Relaxed structures: MoRu3

A uniaxial stress strained MoRu3 along [001]. Positive strain is tensile. Indices refer to the conventional cell of the ordered crystal (Imm2). On the hexagonal axes of the simpler crystal in which Mo and Ru aren't told apart, [001] is of the type <10-10>. The atoms and the rest of the lattice relaxed, so that the only stress is the imposed one.

MoRu3 (Imm2), relaxed in PBEsol (Quantum ESPRESSO):
{"group": "Imm2", "cell": {"a": 2.718, "b": 8.607, "c": 4.706}, "sites": [["Mo", "2b", 0, 0.5, 0.6642], ["Ru", "2a", 0, 0, 0.6668], ["Ru", "4d", 0, 0.2515, 0.3345]]}

MoRu3 (Imm2), -0.75% uniaxial strain along [001], relaxed in PBEsol (Quantum ESPRESSO):
{"group": "Imm2", "cell": {"a": 2.725, "b": 8.62, "c": 4.67}, "sites": [["Mo", "2b", 0, 0.5, 0.6651], ["Ru", "2a", 0, 0, 0.6674], ["Ru", "4d", 0, 0.2515, 0.3338]]}

MoRu3 (Imm2), +0.75% uniaxial strain along [001], relaxed in PBEsol (Quantum ESPRESSO):
{"group": "Imm2", "cell": {"a": 2.711, "b": 8.595, "c": 4.741}, "sites": [["Mo", "2b", 0, 0.5, 0.6634], ["Ru", "2a", 0, 0, 0.6663], ["Ru", "4d", 0, 0.2515, 0.3351]]}

MoRu3 (Imm2), +1.5% uniaxial strain along [001], relaxed in PBEsol (Quantum ESPRESSO):
{"group": "Imm2", "cell": {"a": 2.705, "b": 8.582, "c": 4.776}, "sites": [["Mo", "2b", 0, 0.5, 0.6626], ["Ru", "2a", 0, 0, 0.666], ["Ru", "4d", 0, 0.2516, 0.3357]]}

MoRu3 (Imm2), +1.5% uniaxial strain along [001], other dimensions held, relaxed in PBEsol (Quantum ESPRESSO):
{"group": "Imm2", "cell": {"a": 2.718, "b": 8.607, "c": 4.776}, "sites": [["Mo", "2b", 0, 0.5, 0.6629], ["Ru", "2a", 0, 0, 0.6663], ["Ru", "4d", 0, 0.2515, 0.3354]]}
